Crystal record: Zr4V3CrGe4 (C2/m)

Zr4V3CrGe4 was built from ZrVGe (I4/mmm) by replacing 25% of the V by Cr in an ordered pattern.

Method
The DFT code relaxed the cell in r2SCAN, with the DFT code's soft PAW datasets, plane waves to 500 eV, Gaussian smearing of 0.1 eV. A copy was also relaxed with PBEsol and the machine-learned potential SevenNet-0.

Computing times, on virtual CPUs of a shared AMD EPYC server
Method | k-points | One run
r2SCAN | 6×6×6 | 2.1 min on 1 CPU
PBEsol | 6×6×6 | 97 s on 1 CPU
r2SCAN+rVV10 | 6×6×6 | 72 s on 1 CPU
SevenNet-0 | n/a | under 1 s on 1 CPU
One run is the wall time to compute the 12-atom cell from scratch, at fixed geometry with those k-points, plus any analysis of its bands, orbitals and charges, which differs between methods.

The properties listed below are for a state with no moment on Cr. The density of states is a broadened average over interpolated bands, and can be 20% or more from the value at the Fermi level itself.

Structure
data_Zr4V3CrGe4
_symmetry_space_group_name_H-M 'C2/m'
_symmetry_Int_Tables_number 12
_cell_length_a 5.274
_cell_length_b 14.394
_cell_length_c 5.274
_cell_angle_alpha 90
_cell_angle_beta 90.38
_cell_angle_gamma 90
loop_
_atom_site_label
_atom_site_fract_x
_atom_site_fract_y
_atom_site_fract_z
Cr1 0 0 0.5
V1 0 0.5 0
V2 0 0.5 0.5
V3 0 0 0
Ge1 0.2514 0.3738 0.2508
Zr1 0.25 0.1751 0.2507

Stability
At 0 K, r2SCAN finds no imaginary vibration at the zone centre, though PBEsol finds it unstable, with imaginary vibration at the zone centre (down to 27i cm⁻¹).

Properties
Property | Method and value
Formation energy (eV/atom) | r2SCAN gives −0.681, PBEsol gives −0.691, SevenNet-0 gives −0.643
Volume per atom (Å³) | r2SCAN gives 16.68, PBEsol gives 16.27, SevenNet-0 gives 16.91
Bulk modulus (GPa) | PBEsol gives 163, SevenNet-0 gives 141
Density of states within 0.4 eV of E_F (states/eV per atom) | r2SCAN gives 0.48, PBEsol gives 0.53
Shear modulus (GPa) | PBEsol gives 84, SevenNet-0 gives 39
Debye temperature from elasticity (K) | PBEsol gives 444, SevenNet-0 gives 308

It has no band gap in r2SCAN, and the states at the Fermi level are mainly V d and Zr d.